BaCd2CSe (P3m1)

The starting structure is that of BaCd2As2 (P-3m1), with As replaced by equal parts of C and Se in one ordered arrangement.

The geometry is from PBE (Quantum ESPRESSO, 45 Ry cutoff) under symmetry constraints. Single-point runs followed with the hybrid PBE0 (VASP) and r2SCAN (VASP). Values from the machine-learned potential PET-MAD-S 1.6+D3(BJ) follow a separate relaxation.

Computing times, on virtual CPUs of a shared server
Method | k-points | One run
PBE (Quantum ESPRESSO) | 6×6×3 | 4 min on 1 CPU
r2SCAN (VASP) | 6×6×3 | not given
PBE0 (VASP) | 4×4×2 | not given
PET-MAD-S 1.6+D3(BJ) | n/a | under 1 s on 1 CPU
One run is the wall time to compute the 5-atom cell from scratch, at fixed geometry with those k-points, plus any analysis of its bands, orbitals and charges, which differs between methods.

The formation energy's elemental references include diamond-cubic C.

data_BaCd2CSe
_symmetry_space_group_name_H-M 'P3m1'
_symmetry_Int_Tables_number 156
_cell_length_a 4.276
_cell_length_b 4.276
_cell_length_c 7.701
_cell_angle_alpha 90
_cell_angle_beta 90
_cell_angle_gamma 120
loop_
_atom_site_label
_atom_site_fract_x
_atom_site_fract_y
_atom_site_fract_z
C1 0 0 0.2753
Se1 0.3333 0.6667 0.7576
Cd1 0.3333 0.6667 0.3404
Cd2 0 0 0.5758
Ba1 0.6667 0.3333 0.0509

Property | Method and value
Band gap (eV) | PBE gives 0.00, PBE0 gives 1.23, r2SCAN gives 0.22
Formation energy (eV/atom) | PBE gives −0.066, PET-MAD-S 1.6+D3(BJ) gives −0.221
Volume per atom (Å³) | PBE gives 24.39, PET-MAD-S 1.6+D3(BJ) gives 23.35
Bulk modulus (GPa) | PBE gives 49, PET-MAD-S 1.6+D3(BJ) gives 59
Highest TO phonon at Γ (cm⁻¹) | PBE gives 390, PET-MAD-S 1.6+D3(BJ) gives 438

It has no band gap in PBE.

At 0 K, PBE finds no imaginary vibration at the zone centre.